Relaxed structures: MgNbOsGa

In MgNbOsGa, every Mg atom was replaced by Be, Ca or Sr. Each began in the structure of MgNbOsGa, and the atoms and the lattice relaxed within its symmetry.

MgNbOsGa (F-43m), relaxed in LAK (VASP):
{"group": "F-43m", "cell": {"a": 6.33}, "sites": [["Ga", "4d", 0.25, 0.25, 0.75], ["Mg", "4a", 0, 0, 0], ["Nb", "4c", 0.25, 0.25, 0.25], ["Os", "4b", 0, 0, 0.5]]}

MgNbOsGa (F-43m), relaxed in CAM-B3LYP (VASP):
{"group": "F-43m", "cell": {"a": 6.25}, "sites": [["Ga", "4d", 0.25, 0.25, 0.75], ["Mg", "4a", 0, 0, 0], ["Nb", "4c", 0.25, 0.25, 0.25], ["Os", "4b", 0, 0, 0.5]]}

MgNbOsGa (F-43m), relaxed in LDA (SIESTA):
{"group": "F-43m", "cell": {"a": 6.208}, "sites": [["Ga", "4d", 0.25, 0.25, 0.75], ["Mg", "4a", 0, 0, 0], ["Nb", "4c", 0.25, 0.25, 0.25], ["Os", "4b", 0, 0, 0.5]]}

BeNbOsGa (F-43m), unstable to distortion according to a learned potential, relaxed in PBEsol (Quantum ESPRESSO):
{"group": "F-43m", "cell": {"a": 6.036}, "sites": [["Be", "4a", 0, 0, 0], ["Ga", "4d", 0.25, 0.25, 0.75], ["Nb", "4c", 0.25, 0.25, 0.25], ["Os", "4b", 0, 0, 0.5]]}

BeNbOsGa (F-43m), unstable to distortion according to a learned potential, relaxed in r2SCAN (VASP):
{"group": "F-43m", "cell": {"a": 6.066}, "sites": [["Be", "4a", 0, 0, 0], ["Ga", "4d", 0.25, 0.25, 0.75], ["Nb", "4c", 0.25, 0.25, 0.25], ["Os", "4b", 0, 0, 0.5]]}

BeNbOsGa (F-43m), unstable to distortion according to a learned potential, relaxed in LAK (VASP):
{"group": "F-43m", "cell": {"a": 6.132}, "sites": [["Be", "4a", 0, 0, 0], ["Ga", "4d", 0.25, 0.25, 0.75], ["Nb", "4c", 0.25, 0.25, 0.25], ["Os", "4b", 0, 0, 0.5]]}

BeNbOsGa (F-43m), unstable to distortion according to a learned potential, relaxed in CAM-B3LYP (VASP):
{"group": "F-43m", "cell": {"a": 6.055}, "sites": [["Be", "4a", 0, 0, 0], ["Ga", "4d", 0.25, 0.25, 0.75], ["Nb", "4c", 0.25, 0.25, 0.25], ["Os", "4b", 0, 0, 0.5]]}

CaNbOsGa (F-43m), relaxed in PBEsol (Quantum ESPRESSO):
{"group": "F-43m", "cell": {"a": 6.423}, "sites": [["Ca", "4a", 0, 0, 0], ["Ga", "4d", 0.25, 0.25, 0.75], ["Nb", "4c", 0.25, 0.25, 0.25], ["Os", "4b", 0, 0, 0.5]]}

CaNbOsGa (F-43m), relaxed in r2SCAN (VASP):
{"group": "F-43m", "cell": {"a": 6.472}, "sites": [["Ca", "4a", 0, 0, 0], ["Ga", "4d", 0.25, 0.25, 0.75], ["Nb", "4c", 0.25, 0.25, 0.25], ["Os", "4b", 0, 0, 0.5]]}

CaNbOsGa (F-43m), relaxed in LAK (VASP):
{"group": "F-43m", "cell": {"a": 6.555}, "sites": [["Ca", "4a", 0, 0, 0], ["Ga", "4d", 0.25, 0.25, 0.75], ["Nb", "4c", 0.25, 0.25, 0.25], ["Os", "4b", 0, 0, 0.5]]}

CaNbOsGa (F-43m), relaxed in CAM-B3LYP (VASP):
{"group": "F-43m", "cell": {"a": 6.463}, "sites": [["Ca", "4a", 0, 0, 0], ["Ga", "4d", 0.25, 0.25, 0.75], ["Nb", "4c", 0.25, 0.25, 0.25], ["Os", "4b", 0, 0, 0.5]]}

SrNbOsGa (F-43m), unstable to distortion according to a learned potential, relaxed in PBEsol (Quantum ESPRESSO):
{"group": "F-43m", "cell": {"a": 6.576}, "sites": [["Ga", "4d", 0.25, 0.25, 0.75], ["Nb", "4c", 0.25, 0.25, 0.25], ["Os", "4b", 0, 0, 0.5], ["Sr", "4a", 0, 0, 0]]}

SrNbOsGa (F-43m), unstable to distortion according to a learned potential, relaxed in r2SCAN (VASP):
{"group": "F-43m", "cell": {"a": 6.637}, "sites": [["Ga", "4d", 0.25, 0.25, 0.75], ["Nb", "4c", 0.25, 0.25, 0.25], ["Os", "4b", 0, 0, 0.5], ["Sr", "4a", 0, 0, 0]]}

SrNbOsGa (F-43m), unstable to distortion according to a learned potential, relaxed in LAK (VASP):
{"group": "F-43m", "cell": {"a": 6.733}, "sites": [["Ga", "4d", 0.25, 0.25, 0.75], ["Nb", "4c", 0.25, 0.25, 0.25], ["Os", "4b", 0, 0, 0.5], ["Sr", "4a", 0, 0, 0]]}

SrNbOsGa (F-43m), unstable to distortion according to a learned potential, relaxed in CAM-B3LYP (VASP):
{"group": "F-43m", "cell": {"a": 6.629}, "sites": [["Ga", "4d", 0.25, 0.25, 0.75], ["Nb", "4c", 0.25, 0.25, 0.25], ["Os", "4b", 0, 0, 0.5], ["Sr", "4a", 0, 0, 0]]}

SrNbOsGa (F-43m), unstable to distortion according to a learned potential, relaxed in LDA (SIESTA):
{"group": "F-43m", "cell": {"a": 6.532}, "sites": [["Ga", "4d", 0.25, 0.25, 0.75], ["Nb", "4c", 0.25, 0.25, 0.25], ["Os", "4b", 0, 0, 0.5], ["Sr", "4a", 0, 0, 0]]}
